Relaxed structures: LiCaAlF6

In LiCaAlF6, every Ca atom was replaced by Mg, Zn or Sr. Each began in the structure of LiCaAlF6, and the atoms and the lattice relaxed within its symmetry.

LiZnAlF6 (P-31c), relaxed in PBE (VASP):
{"group": "P-31c", "cell": {"a": 4.95, "c": 8.924}, "sites": [["Al", "2d", "1/3", "2/3", 0.75], ["F", "12i", 0.028, 0.3595, 0.6346], ["Li", "2c", "1/3", "2/3", 0.25], ["Zn", "2b", 0, 0, 0]]}

LiSrAlF6 (P-31c), relaxed in PBE (VASP):
{"group": "P-31c", "cell": {"a": 5.153, "c": 10.362}, "sites": [["Al", "2d", "1/3", "2/3", 0.75], ["F", "12i", 0.031, 0.3862, 0.6487], ["Li", "2c", "1/3", "2/3", 0.25], ["Sr", "2b", 0, 0, 0]]}

LiSrAlF6 (P-31c), held on the lattice of LiCaAlF6, relaxed in PBE (VASP):
{"group": "P-31c", "cell": {"a": 5.072, "c": 9.759}, "sites": [["Al", "2d", "1/3", "2/3", 0.75], ["F", "12i", 0.0248, 0.3897, 0.6442], ["Li", "2c", "1/3", "2/3", 0.25], ["Sr", "2b", 0, 0, 0]]}
